Relaxed structures from a DFT study of vanadium (V, which isn't a vacancy) on Ge's site in GeSe2 (I-42d)

They can include metastable forms and reference structures, such as a clean host or a free molecule. Learned potentials proposed many of the starting structures, and made any amorphous part.

A periodic cell (Ge15Se32V, charge +1), relaxed in r2SCAN+rVV10:
48
Lattice="-11.5864 0 0 0 -11.5864 0 -5.7932 -5.7932 9.6418" pbc="T T T"
Ge -5.793 -11.586 0.013
Ge -5.799 -5.79 0.005
V -11.58 -0.022 0.002
Se -10.214 -10.152 1.141
Se -4.342 -10.146 1.208
Se -1.456 -7.265 1.173
Se -7.239 -7.25 1.203
Se -10.14 -4.337 1.169
Se -4.354 -4.343 1.205
Se -7.244 -1.443 1.2
Se -1.395 -1.428 1.167
Ge -11.624 -8.666 2.438
Ge -5.788 -8.685 2.401
Ge -11.562 -2.937 2.424
Ge -5.794 -2.89 2.4
Se -10.141 -13.05 3.614
Se -4.334 -13.033 3.598
Se -13.029 -10.136 3.636
Se -7.254 -10.113 3.603
Se -4.332 -7.255 3.609
Se -10.17 -7.242 3.628
Se -13.059 -4.35 3.586
Se -7.243 -4.321 3.613
Ge -8.682 -14.475 4.833
Ge -14.485 -8.691 4.833
Ge -8.693 -8.685 4.823
Ge -2.898 -2.889 4.803
Se -13.039 -13.053 6.028
Se -10.132 -10.136 6.023
Se -4.344 -10.126 6.043
Se -13.023 -7.24 6.031
Se -7.242 -7.226 6.01
Se -4.342 -4.352 5.996
Se -10.14 -4.334 6.034
Se -7.242 -13.053 6.053
Ge -14.481 -11.593 7.223
Ge -8.69 -11.58 7.231
Ge -14.439 -5.751 7.185
Ge -8.713 -5.812 7.207
Se -15.939 -13.033 8.423
Se -10.134 -13.012 8.439
Se -13.037 -10.155 8.43
Se -7.228 -10.141 8.427
Se -7.198 -16.002 8.485
Se -13.043 -15.928 8.463
Se -15.922 -7.163 8.485
Se -10.113 -7.233 8.464
Ge -5.796 -11.593 9.625

A periodic cell (Ge15Se32V, charge -1, net moment 2 μB), relaxed in r2SCAN+rVV10:
48
Lattice="-11.5864 0 0 0 -11.5864 0 -5.7932 -5.7932 9.6418" pbc="T T T"
Ge -5.797 -5.794 0.001
Se -1.478 -1.513 1.15
Se -10.122 -10.073 1.152
Se -4.352 -10.149 1.226
Se -7.236 -7.255 1.197
Se -1.426 -7.221 1.229
Se -10.171 -4.363 1.222
Se -4.356 -4.335 1.191
Se -7.23 -1.441 1.21
Ge -11.526 -8.679 2.391
Ge -5.794 -8.695 2.416
Ge -11.661 -2.91 2.383
Ge -5.789 -2.888 2.411
Se -10.151 -13.053 3.541
Se -4.337 -13.062 3.637
Se -13.012 -10.123 3.575
Se -7.244 -10.104 3.649
Se -4.333 -7.26 3.607
Se -7.236 -4.324 3.612
Se -10.149 -7.22 3.667
Se -13.029 -4.372 3.666
Ge -14.443 -8.694 4.801
Ge -8.686 -8.65 4.848
Ge -14.489 -2.934 4.841
Ge -8.723 -2.884 4.789
Se -13.049 -13.044 6.029
Se -7.269 -13.043 6.003
Se -10.126 -10.136 6.026
Se -4.314 -10.139 5.995
Se -13.008 -7.23 5.975
Se -10.158 -4.341 5.97
Se -7.258 -7.218 6.075
Se -4.333 -4.357 6.075
Ge -14.486 -11.59 7.224
Ge -8.689 -11.59 7.222
Ge -14.47 -5.849 7.245
Ge -8.694 -5.715 7.248
Se -13.011 -15.953 8.41
Se -15.942 -13.03 8.415
Se -10.132 -13.023 8.445
Se -13.046 -10.15 8.445
Se -7.238 -10.151 8.419
Se -10.152 -7.206 8.402
Se -7.296 -15.907 8.495
Se -15.859 -7.258 8.475
Ge -11.583 -17.376 9.639
Ge -5.796 -11.589 9.636
V -5.791 -5.801 9.64

A periodic cell (Ge15Se32V, charge -3, net moment 2 μB), relaxed in r2SCAN+rVV10:
48
Lattice="-11.5864 0 0 0 -11.5864 0 -5.7932 -5.7932 9.6418" pbc="T T T"
Ge -11.555 -5.801 0.095
Ge -5.806 -0.054 0.051
V -11.525 -0.264 0.438
Se -1.808 -1.849 0.731
Se -10.108 -9.772 0.94
Se -4.257 -4.337 1.119
Se -4.323 -10.197 1.239
Se -7.187 -7.265 1.158
Se -1.438 -7.173 1.339
Se -7.2 -1.495 1.335
Se -10.263 -4.302 1.375
Ge -11.949 -2.792 2.259
Ge -11.487 -8.662 2.405
Ge -5.778 -8.715 2.397
Ge -5.718 -3.001 2.451
Se -10.738 -12.428 2.711
Se -4.274 -13.094 3.631
Se -12.967 -10.126 3.628
Se -7.237 -10.112 3.63
Se -4.354 -7.254 3.597
Se -7.022 -4.422 3.729
Se -10.168 -7.231 3.795
Se -12.947 -4.304 3.849
Ge -8.757 -2.787 4.517
Ge -14.432 -8.662 4.784
Ge -14.506 -14.521 4.939
Ge -8.664 -8.684 4.895
Se -10.019 -10.3 6.008
Se -4.309 -10.097 5.994
Se -13.04 -7.173 5.974
Se -9.967 -4.37 5.994
Se -7.149 -13.239 6.063
Se -13.065 -13.025 6.114
Se -7.244 -7.327 6.191
Se -4.361 -4.326 6.2
Ge -8.524 -11.759 7.175
Ge -14.477 -11.503 7.269
Ge -14.503 -5.849 7.335
Ge -8.638 -5.718 7.352
Se -10.263 -7.228 8.348
Se -10.108 -13.067 8.41
Se -7.185 -10.25 8.409
Se -13.041 -15.97 8.516
Se -12.97 -10.11 8.467
Se -15.798 -12.978 8.557
Se -15.874 -7.259 8.569
Se -7.134 -16.121 8.677
Ge -11.51 -11.596 9.624

A periodic cell (Ge15Se32V, charge -2, net moment 1 μB), relaxed in r2SCAN+rVV10 with forces of up to 0.16 eV/Å left:
48
Lattice="-11.5864 0 0 0 -11.5864 0 -5.7932 -5.7932 9.6418" pbc="T T T"
Ge -5.807 -0.044 0.034
Ge -11.55 -5.809 0.067
V -11.517 -0.232 0.329
Se -1.727 -1.762 0.739
Se -10.116 -9.852 1.046
Se -4.337 -10.188 1.231
Se -7.18 -7.242 1.199
Se -4.274 -4.33 1.157
Se -1.429 -7.191 1.31
Se -7.187 -1.487 1.315
Se -10.246 -4.327 1.355
Ge -11.899 -2.835 2.271
Ge -11.524 -8.652 2.448
Ge -5.772 -8.708 2.416
Ge -5.727 -2.975 2.471
Se -10.736 -12.408 2.626
Se -4.245 -13.06 3.601
Se -12.979 -10.137 3.647
Se -7.22 -10.123 3.64
Se -4.341 -7.258 3.621
Se -7.063 -4.376 3.746
Se -10.167 -7.225 3.782
Se -12.974 -4.335 3.799
Ge -8.767 -14.308 4.543
Ge -14.443 -8.677 4.815
Ge -14.5 -14.511 4.9
Ge -8.666 -8.695 4.878
Se -10.016 -10.303 6.002
Se -4.295 -10.14 6.017
Se -13.049 -7.192 6.023
Se -9.963 -4.351 5.99
Se -7.161 -13.244 6.121
Se -13.053 -13.061 6.115
Se -4.354 -4.343 6.138
Se -7.254 -7.317 6.166
Ge -8.539 -11.739 7.209
Ge -14.452 -11.541 7.284
Ge -14.5 -5.818 7.317
Ge -8.664 -5.741 7.324
Se -10.106 -13.071 8.434
Se -7.185 -10.222 8.427
Se -10.248 -7.243 8.36
Se -13.059 -15.953 8.521
Se -15.826 -13.009 8.53
Se -12.983 -10.121 8.486
Se -15.888 -7.28 8.51
Se -7.153 -16.124 8.69
Ge -11.507 -11.594 9.637

A periodic cell (Ge15Se32V, charge -2, net moment 3 μB), relaxed in r2SCAN+rVV10:
48
Lattice="-11.5864 0 0 0 -11.5864 0 -5.7932 -5.7932 9.6418" pbc="T T T"
Ge -0.002 -5.796 0.003
Se -10.148 -10.125 1.127
Se -1.46 -1.453 1.131
Se -4.356 -10.144 1.244
Se -7.225 -7.257 1.194
Se -1.409 -7.231 1.235
Se -10.181 -4.356 1.226
Se -4.356 -4.333 1.191
Se -7.207 -1.438 1.229
Ge -11.708 -2.873 2.346
Ge -11.48 -8.715 2.36
Ge -5.809 -8.709 2.438
Ge -5.775 -2.887 2.435
Se -10.148 -13.038 3.499
Se -13.021 -10.131 3.537
Se -4.346 -7.265 3.619
Se -7.241 -4.326 3.614
Se -4.351 -13.07 3.699
Se -7.252 -10.11 3.691
Se -10.139 -7.221 3.678
Se -13.041 -4.358 3.683
Ge -14.424 -8.704 4.778
Ge -8.753 -2.875 4.76
Ge -8.686 -8.633 4.875
Ge -14.496 -2.954 4.886
Se -12.972 -7.229 5.903
Se -10.195 -4.354 5.894
Se -7.29 -13.024 5.965
Se -4.302 -10.156 5.969
Se -13.046 -13.047 6.051
Se -10.126 -10.122 6.056
Se -7.269 -7.181 6.102
Se -4.308 -4.406 6.138
Ge -14.488 -11.584 7.233
Ge -8.691 -11.598 7.231
Ge -14.436 -5.936 7.276
Ge -8.716 -5.636 7.257
Se -13 -15.967 8.395
Se -15.938 -13.032 8.423
Se -7.235 -10.153 8.416
Se -10.151 -7.187 8.386
Se -7.463 -15.778 8.542
Se -10.103 -13.048 8.476
Se -13.064 -10.137 8.47
Se -15.694 -7.365 8.566
V -5.807 -5.791 9.424
Ge -11.574 -17.372 9.637
Ge -11.584 -11.589 9.631

A periodic cell (Ge15Se32V, net moment 1 μB), relaxed in r2SCAN+rVV10:
48
Lattice="-11.5864 0 0 0 -11.5864 0 -5.7932 -5.7932 9.6418" pbc="T T T"
Ge -5.8 -11.574 0.011
Ge -5.801 -5.791 0.002
Se -10.201 -10.171 1.202
Se -4.349 -10.146 1.225
Se -7.237 -7.25 1.203
Se -1.452 -7.232 1.179
Se -10.15 -4.346 1.168
Se -4.366 -4.334 1.201
Se -7.247 -1.435 1.206
Se -1.415 -1.432 1.184
Ge -11.595 -8.658 2.404
Ge -5.79 -8.684 2.416
Ge -11.595 -2.923 2.39
Ge -5.801 -2.883 2.408
Se -10.142 -13.057 3.585
Se -4.334 -13.035 3.602
Se -13.033 -10.105 3.615
Se -7.245 -10.11 3.627
Se -10.155 -7.226 3.619
Se -4.343 -7.245 3.62
Se -13.037 -4.353 3.61
Se -7.236 -4.327 3.622
Ge -14.472 -8.674 4.832
Ge -8.709 -8.671 4.815
Ge -8.71 -2.897 4.815
Ge -2.891 -2.897 4.8
Se -13.037 -13.036 6.011
Se -7.268 -13.044 6.023
Se -10.142 -10.138 6.011
Se -4.329 -10.134 6.022
Se -13.013 -7.227 6.013
Se -7.278 -7.229 6.029
Se -10.167 -4.337 6.001
Se -4.322 -4.339 6.013
Ge -14.484 -11.597 7.219
Ge -8.697 -11.575 7.221
Ge -14.452 -5.78 7.216
Ge -8.727 -5.775 7.22
Se -7.22 -15.971 8.434
Se -13.033 -15.924 8.449
Se -15.944 -13.038 8.412
Se -10.134 -13.012 8.44
Se -13.046 -10.156 8.434
Se -7.234 -10.134 8.41
Se -15.954 -7.18 8.409
Se -10.149 -7.22 8.445
Ge -5.797 -11.587 9.613
V -5.802 -5.798 9.627

A periodic cell (Ge15Se32V, charge -3, net moment 2 μB), relaxed in r2SCAN+rVV10:
48
Lattice="-11.5864 0 0 0 -11.5864 0 -5.7932 -5.7932 9.6418" pbc="T T T"
Ge -5.779 -5.698 0.087
Se -1.288 -1.317 0.965
Se -10.138 -10.07 1.053
Se -4.364 -10.001 1.102
Se -1.435 -7.233 1.121
Se -7.266 -7.184 1.211
Se -10.182 -4.463 1.284
Se -4.295 -4.329 1.325
Se -7.085 -1.394 1.305
Ge -11.549 -8.702 2.293
Ge -11.698 -2.831 2.291
Ge -5.875 -8.71 2.392
Ge -5.604 -2.742 2.562
Se -10.074 -13.027 3.435
Se -13.048 -10.142 3.463
Se -4.355 -7.29 3.542
Se -4.158 -12.948 3.722
Se -7.309 -10.114 3.669
Se -10.212 -7.263 3.66
Se -7.125 -4.226 3.666
Se -13.011 -4.128 3.711
Ge -2.842 -8.698 4.726
Ge -8.746 -2.867 4.76
Ge -8.727 -8.641 4.875
Ge -14.509 -14.491 5.277
Se -13.061 -7.122 5.798
Se -12.887 -12.708 5.95
Se -10.19 -4.375 5.867
Se -7.323 -13.039 6.037
Se -10.172 -10.137 6.039
Se -7.248 -7.174 6.029
Se -4.265 -10.026 6.059
Se -4.923 -4.957 6.899
Ge -14.355 -11.461 7.241
Ge -8.729 -5.691 7.228
Ge -8.709 -11.55 7.251
Ge -14.566 -6.152 7.409
Se -13.062 -16.065 8.311
Se -15.872 -12.969 8.311
Se -10.213 -7.23 8.302
Se -7.197 -10.113 8.389
Se -10.11 -12.953 8.544
Se -13.051 -10.018 8.621
Se -7.617 -15.898 8.686
Se -15.494 -7.578 8.965
V -5.546 -5.732 9.186
Ge -5.761 -11.591 9.587
Ge -11.547 -5.766 9.592

A periodic cell (Ge15Se32V, charge -2, net moment 1 μB), relaxed in r2SCAN+rVV10 with forces of up to 0.12 eV/Å left:
48
Lattice="-11.5864 0 0 0 -11.5864 0 -5.7932 -5.7932 9.6418" pbc="T T T"
Ge -5.78 -5.693 0.047
Se -1.264 -1.344 0.964
Se -10.129 -10.074 1.119
Se -4.34 -10.018 1.128
Se -1.445 -7.25 1.121
Se -7.242 -7.188 1.19
Se -10.17 -4.461 1.269
Se -4.314 -4.311 1.283
Se -7.121 -1.374 1.285
Ge -11.586 -8.695 2.33
Ge -11.66 -2.866 2.329
Ge -5.83 -8.67 2.388
Ge -5.64 -2.747 2.523
Se -10.068 -13.038 3.462
Se -13.037 -10.134 3.54
Se -4.157 -12.942 3.633
Se -7.254 -10.099 3.644
Se -10.201 -7.256 3.622
Se -4.327 -7.251 3.557
Se -13.026 -4.16 3.686
Se -7.106 -4.246 3.669
Ge -14.45 -8.681 4.771
Ge -8.716 -8.65 4.83
Ge -8.712 -2.875 4.768
Ge -14.59 -14.522 5.192
Se -12.963 -12.78 5.926
Se -13.043 -7.139 5.859
Se -10.179 -4.362 5.882
Se -7.299 -13.024 6.027
Se -10.144 -10.131 6.017
Se -7.266 -7.185 6.009
Se -4.297 -10.016 6.082
Se -4.939 -4.945 7.017
Ge -14.389 -11.488 7.226
Ge -8.694 -11.547 7.239
Ge -8.752 -5.732 7.208
Ge -14.521 -6.089 7.422
Se -13.042 -16.025 8.345
Se -15.884 -12.986 8.328
Se -10.203 -7.238 8.345
Se -7.195 -10.114 8.402
Se -10.132 -12.953 8.489
Se -13.045 -10.03 8.547
Se -7.54 -15.914 8.603
Se -15.584 -7.494 8.968
V -17.16 -5.719 9.306
Ge -11.541 -17.342 9.613
Ge -5.766 -11.6 9.591

A periodic cell (Ge31Se64V, charge +1), relaxed in r2SCAN+rVV10:
96
Lattice="0 -11.5864 -9.6418 -11.5864 0 -9.6418 11.5864 0 -9.6418" pbc="T T T"
Se -1.444 -10.121 -25.294
Ge -2.904 -8.682 -24.087
Ge 2.897 -8.696 -24.102
Se -4.339 -10.148 -22.904
Se 1.452 -10.135 -22.898
Se -1.46 -7.235 -22.893
Se -1.449 -10.153 -20.491
Se 4.353 -10.157 -20.502
Se -7.262 -10.141 -20.456
Se -4.345 -7.227 -20.491
Se 1.457 -7.237 -20.492
Se -1.438 -4.356 -20.497
Ge 5.788 -11.585 -19.278
Ge 0.002 -5.805 -19.295
Ge 5.795 -5.792 -19.279
Se -10.208 -10.159 -18.123
Se -4.346 -10.132 -18.089
Se 1.443 -10.139 -18.083
Se 7.241 -10.146 -18.081
Se -7.234 -7.243 -18.08
Se -1.433 -7.234 -18.073
Se 4.357 -7.244 -18.081
Se -4.349 -4.344 -18.085
Se 1.456 -4.327 -18.121
Se -1.369 -1.43 -18.124
Ge -5.797 -8.698 -16.881
Ge 0 -8.699 -16.879
Ge 5.805 -8.683 -16.882
Ge 5.784 -2.907 -16.88
Ge 11.557 -8.652 -16.846
Ge 0.034 -2.945 -16.849
Se -7.256 -10.134 -15.679
Se -1.455 -10.133 -15.675
Se 4.351 -10.123 -15.687
Se -4.358 -7.264 -15.66
Se 1.434 -7.252 -15.665
Se -10.133 -7.242 -15.673
Se 7.249 -7.249 -15.669
Se -1.453 -4.355 -15.681
Se -7.229 -4.327 -15.664
Se 4.336 -4.342 -15.672
Se -4.324 -1.462 -15.678
Se 1.443 -1.474 -15.653
Ge -2.893 -8.692 -14.465
Ge 2.908 -8.682 -14.484
Ge -2.887 -2.9 -14.461
Ge 2.906 -2.909 -14.445
Se 1.468 -10.146 -13.283
Se -1.45 -7.258 -13.251
Se 4.345 -7.251 -13.263
Se -7.254 -7.23 -13.277
Se -4.328 -4.357 -13.272
Se 7.243 -4.333 -13.257
Se -7.228 -1.458 -13.254
Se -1.447 -1.456 -13.258
Se 4.341 -1.442 -13.264
Se -4.35 -10.127 -13.248
Se 1.463 -4.353 -13.246
Se -10.131 -4.324 -13.247
Ge 2.943 -11.557 -12.092
Ge -8.692 -5.791 -12.056
Ge -2.892 -5.8 -12.054
Ge 2.905 -5.808 -12.053
Ge 8.681 -5.785 -12.056
Ge -2.89 -0.002 -12.059
Ge 2.892 -0.005 -12.057
Ge 8.654 -0.03 -12.089
Se 1.438 -7.237 -10.853
Se -4.353 -1.433 -10.862
Se -1.418 -10.219 -10.809
Se -4.345 -7.227 -10.848
Se -7.242 -4.361 -10.848
Se -1.456 -4.356 -10.844
Se 4.34 -4.362 -10.845
Se -10.156 -1.366 -10.803
Se 1.449 -1.44 -10.849
Se 7.269 -1.446 -10.815
Ge 0.001 -5.789 -9.648
Ge 5.794 -5.794 -9.642
V -11.583 -0.001 -9.639
Ge -5.783 -0.002 -9.636
Ge 0.002 -0.002 -9.642
Se -1.45 -7.267 -8.474
Se 1.437 -4.358 -8.43
Se -4.352 -4.341 -8.44
Se 4.352 -1.453 -8.442
Se -7.235 -1.44 -8.436
Se -1.439 -1.449 -8.438
Ge 0.001 -2.895 -7.236
Ge 5.801 -2.894 -7.24
Se -1.438 -4.337 -6.025
Se -4.351 -1.468 -6.039
Se 1.456 -1.458 -6.034
Ge -2.903 -2.906 -4.838
Ge 2.899 -2.895 -4.825
Se -1.461 -1.442 -3.641

A periodic cell (Ge31Se64V, charge -1, net moment 2 μB), relaxed in r2SCAN+rVV10:
96
Lattice="0 -11.5864 -9.6418 -11.5864 0 -9.6418 11.5864 0 -9.6418" pbc="T T T"
V 0 -11.584 -28.921
Se -1.434 -10.109 -25.359
Ge -2.874 -8.701 -24.123
Se -4.324 -10.127 -22.901
Se 1.468 -10.126 -22.906
Se -1.458 -7.24 -22.905
Ge 2.891 -11.582 -21.7
Se -7.21 -10.162 -20.533
Se -1.446 -10.146 -20.494
Se 4.319 -10.143 -20.476
Se -4.35 -7.23 -20.499
Se 1.443 -7.228 -20.504
Se -1.451 -4.356 -20.491
Ge -5.788 -11.581 -19.292
Ge 0 -11.583 -19.287
Ge 5.788 -11.582 -19.292
Ge -0.001 -5.795 -19.284
Se -10.12 -10.055 -18.132
Se -4.359 -10.134 -18.073
Se 1.435 -10.137 -18.078
Se 7.226 -10.135 -18.083
Se -1.439 -7.26 -18.095
Se -7.238 -7.242 -18.099
Se 4.357 -7.237 -18.071
Se -4.35 -4.333 -18.103
Se -1.468 -1.524 -18.13
Se 1.415 -4.374 -18.042
Ge -11.515 -8.67 -16.885
Ge -5.801 -8.68 -16.879
Ge -0.003 -8.691 -16.868
Ge 5.792 -8.692 -16.868
Ge -5.785 -2.898 -16.878
Ge -0.073 -2.913 -16.887
Se -7.248 -10.108 -15.667
Se -1.458 -10.118 -15.666
Se 4.341 -10.131 -15.669
Se 1.452 -7.256 -15.669
Se 7.245 -7.256 -15.666
Se -4.342 -7.234 -15.701
Se -7.247 -4.34 -15.7
Se 4.337 -4.325 -15.671
Se -4.34 -1.47 -15.663
Se 1.432 -1.472 -15.718
Se -10.159 -7.202 -15.593
Se -1.434 -4.381 -15.601
Ge -8.686 -8.66 -14.463
Ge -2.924 -8.682 -14.469
Ge 2.884 -8.708 -14.452
Ge -8.664 -2.893 -14.466
Ge -2.898 -2.92 -14.464
Ge 2.872 -2.881 -14.483
Se -4.378 -10.148 -13.328
Se -1.478 -7.244 -13.262
Se 4.325 -7.24 -13.266
Se -10.109 -4.332 -13.258
Se 1.455 -4.338 -13.259
Se 7.259 -4.337 -13.262
Se -1.467 -1.451 -13.268
Se 4.322 -1.451 -13.263
Se -7.209 -1.427 -13.326
Se 1.476 -10.143 -13.212
Se -7.241 -7.241 -13.229
Se -4.344 -4.334 -13.226
Ge 2.892 -5.789 -12.057
Ge 8.692 -5.793 -12.057
Ge -2.893 0 -12.058
Ge -2.912 -11.511 -12.039
Ge -8.683 -5.783 -12.044
Ge -2.904 -5.797 -12.044
Ge -8.676 -0.065 -12.039
Se -1.448 -4.353 -10.856
Se 4.342 -4.351 -10.852
Se 1.443 -1.435 -10.853
Se 7.209 -1.413 -10.892
Se -1.523 -10.12 -10.793
Se -4.34 -7.234 -10.827
Se 1.445 -7.224 -10.849
Se -7.249 -4.346 -10.825
Se -10.066 -1.459 -10.799
Se -4.324 -1.436 -10.834
Ge -5.793 -5.789 -9.637
Ge 0.001 -5.783 -9.639
Ge 5.793 -5.789 -9.649
Se 1.438 -4.317 -8.452
Se -1.415 -7.204 -8.395
Se -4.358 -4.34 -8.431
Se -7.227 -1.439 -8.438
Se -1.435 -1.439 -8.432
Se 4.36 -1.439 -8.425
Ge -5.795 -2.887 -7.227
Ge 0.002 -2.889 -7.223
Se -1.457 -4.322 -6.027
Se -4.346 -1.45 -6.024
Se 1.453 -1.46 -6.018
Ge -2.885 -2.87 -4.807
Se -1.477 -1.429 -3.573

A periodic cell (Ge31Se64V, charge -3, net moment 2 μB), relaxed in r2SCAN+rVV10:
96
Lattice="0 -11.5864 -9.6418 -11.5864 0 -9.6418 11.5864 0 -9.6418" pbc="T T T"
Se -1.433 -10.13 -25.381
Se -4.286 -10.108 -22.888
Se 1.479 -10.123 -22.93
Se -1.428 -7.251 -22.909
Ge -2.837 -11.556 -21.697
Ge 2.924 -11.557 -21.714
Ge -2.853 -5.803 -21.687
Se -7.245 -10.268 -20.618
Se -1.401 -10.121 -20.467
Se 4.34 -10.125 -20.477
Se -4.306 -7.209 -20.455
Se 1.462 -7.22 -20.503
Se -1.402 -4.354 -20.492
Ge 5.835 -11.56 -19.303
Ge -5.746 -11.531 -19.32
Ge 0.005 -5.815 -19.251
Ge 0.062 -11.535 -19.242
Se -1.303 -1.348 -18.296
Se -10.132 -10.12 -18.204
Se -4.312 -10.088 -18.091
Se 7.228 -10.043 -18.144
Se -1.407 -7.324 -18.102
Se -7.196 -7.234 -18.126
Se -4.289 -4.309 -18.077
Se 1.491 -10.121 -18.01
Se 4.364 -7.18 -18.031
Se 1.414 -4.478 -17.932
Ge -11.516 -8.726 -16.958
Ge -0.045 -2.811 -17.013
Ge -5.767 -8.658 -16.888
Ge -5.737 -2.859 -16.883
Ge 5.739 -8.725 -16.823
Ge 0.101 -8.614 -16.774
Se 1.479 -1.429 -15.782
Se -7.24 -10.086 -15.698
Se 7.29 -7.263 -15.723
Se -4.307 -7.236 -15.68
Se -7.191 -4.348 -15.748
Se -1.37 -4.273 -15.651
Se 4.408 -4.279 -15.677
Se -4.318 -1.42 -15.652
Se -1.376 -10.1 -15.643
Se 1.581 -7.277 -15.603
Se -10.174 -7.237 -15.641
Se 4.386 -10.064 -15.518
Ge -2.875 -8.699 -14.464
Ge 8.733 -8.692 -14.512
Ge -8.684 -8.647 -14.484
Ge -8.611 -2.918 -14.498
Ge -2.848 -2.868 -14.482
Ge 2.892 -2.838 -14.529
Ge 8.761 -2.86 -14.364
Ge 2.821 -8.809 -14.014
Se -4.347 -10.184 -13.386
Se 4.437 -6.995 -13.422
Se -7.229 -1.393 -13.395
Se -7.234 -7.225 -13.251
Se -1.439 -7.213 -13.296
Se 7.292 -4.383 -13.275
Se -10.08 -4.344 -13.303
Se -1.409 -1.417 -13.27
Se 4.344 -1.41 -13.305
Se -4.297 -4.283 -13.234
Se 1.514 -4.248 -13.226
Se 0.888 -10.763 -12.347
Ge -2.871 -5.783 -12.073
Ge 3.025 -5.715 -12.102
Ge -2.905 -11.502 -12.002
Ge -8.671 -5.77 -12.042
Ge -8.763 -0.378 -11.836
Se 7.144 -1.431 -10.971
Se -4.298 -7.23 -10.851
Se 1.548 -7.197 -10.937
Se -1.394 -4.357 -10.884
Se 1.469 -1.395 -10.852
Se -7.212 -4.344 -10.834
Se 4.369 -4.272 -10.765
Se -4.261 -1.406 -10.825
Se -1.781 -10.098 -10.58
Se -9.73 -1.834 -10.333
V 0.249 -11.554 -10.074
Ge 0.072 -5.806 -9.704
Ge -5.77 -5.807 -9.644
Ge 5.837 -5.741 -9.637
Se -1.371 -7.196 -8.459
Se -4.308 -4.35 -8.459
Se 1.461 -4.317 -8.474
Se -7.113 -1.407 -8.409
Se -1.398 -1.426 -8.445
Se 4.403 -1.391 -8.404
Ge -5.693 -2.867 -7.223
Ge 0.02 -2.891 -7.235
Se 1.505 -1.481 -6.053
Se -1.428 -4.306 -6.007
Se -4.258 -1.456 -5.983
Se -1.392 -1.409 -3.51

A periodic cell (Ge31Se64V, charge -2, net moment 1 μB), relaxed in r2SCAN+rVV10:
96
Lattice="0 -11.5864 -9.6418 -11.5864 0 -9.6418 11.5864 0 -9.6418" pbc="T T T"
Se -1.415 -10.148 -25.382
Ge 2.881 -8.704 -24.102
Se -4.317 -10.15 -22.918
Se 1.48 -10.211 -22.934
Se -1.471 -7.292 -22.929
Ge -2.903 -5.851 -21.717
Ge 2.903 -5.81 -21.673
Ge 8.74 -11.559 -21.588
Se -7.218 -10.174 -20.48
Se -1.441 -10.16 -20.473
Se -4.351 -7.263 -20.48
Se 1.456 -7.272 -20.498
Se -1.428 -4.439 -20.53
Se 4.266 -10.14 -20.434
Ge 5.76 -11.582 -19.306
Ge 0.011 -5.846 -19.271
Ge 5.809 -5.803 -19.266
V 0.065 -0.204 -18.973
Se -1.736 -1.747 -18.577
Se -10.113 -9.888 -18.239
Se 1.446 -10.151 -18.076
Se 7.223 -10.179 -18.069
Se -4.359 -10.146 -18.058
Se -7.22 -7.255 -18.054
Se -1.443 -7.298 -18.085
Se 4.36 -7.253 -18.077
Se -4.351 -4.373 -18.07
Se 1.328 -4.358 -18.011
Ge -0.317 -2.864 -17.087
Ge 0.004 -8.72 -16.857
Ge 5.78 -8.72 -16.876
Ge -5.777 -2.903 -16.875
Ge -5.783 -8.694 -16.837
Ge 5.797 -2.964 -16.81
Se 0.866 -0.87 -16.7
Se 4.326 -10.145 -15.663
Se -4.309 -7.255 -15.657
Se 1.442 -7.266 -15.659
Se 7.217 -7.278 -15.668
Se -7.223 -4.343 -15.66
Se -7.22 -10.135 -15.632
Se -1.449 -10.144 -15.642
Se -10.174 -7.222 -15.567
Se -1.408 -4.357 -15.56
Se -4.332 -1.484 -15.646
Se 4.427 -4.333 -15.534
Ge 2.686 -2.709 -14.78
Ge 8.709 -8.732 -14.53
Ge -2.885 -8.7 -14.421
Ge 2.889 -8.702 -14.437
Ge -8.659 -2.893 -14.446
Ge -2.91 -2.947 -14.436
Ge 8.704 -2.876 -14.43
Se 1.503 -4.385 -13.342
Se 7.262 -4.384 -13.278
Se 4.304 -1.555 -13.259
Se -7.236 -1.417 -13.27
Se -4.295 -10.174 -13.243
Se 1.458 -10.146 -13.223
Se -7.258 -7.269 -13.234
Se -1.438 -7.251 -13.228
Se 4.317 -7.282 -13.207
Se -4.348 -4.355 -13.184
Se -10.101 -4.339 -13.24
Se -1.469 -1.479 -13.246
Ge 2.861 -5.757 -12.078
Ge 2.966 -0.058 -12.103
Ge -2.883 -0.001 -12.052
Ge -2.885 -5.814 -12.018
Ge -8.707 -0.029 -12.008
Se 7.111 -1.417 -10.973
Se 4.383 -4.364 -10.873
Se 1.454 -1.455 -10.885
Se -4.348 -7.257 -10.836
Se 1.502 -7.238 -10.779
Se -7.269 -4.371 -10.794
Se -1.428 -4.368 -10.843
Se -10.123 -1.45 -10.797
Se -4.327 -1.434 -10.825
Se -1.379 -10.298 -10.616
Ge 0.034 -0.026 -9.661
Ge 0.02 -5.801 -9.628
Ge 5.786 -5.805 -9.645
Ge -5.801 -0.026 -9.601
Se -4.337 -4.329 -8.47
Se -1.453 -7.144 -8.358
Se 1.453 -4.325 -8.439
Se -7.215 -1.479 -8.381
Se 4.358 -1.461 -8.426
Se -1.414 -1.44 -8.42
Ge 0.038 -8.636 -7.261
Ge 0.015 -2.901 -7.215
Se -4.292 -1.47 -6.056
Se -1.434 -4.322 -5.994
Se 1.457 -1.465 -5.997
Se -1.454 -1.47 -3.537
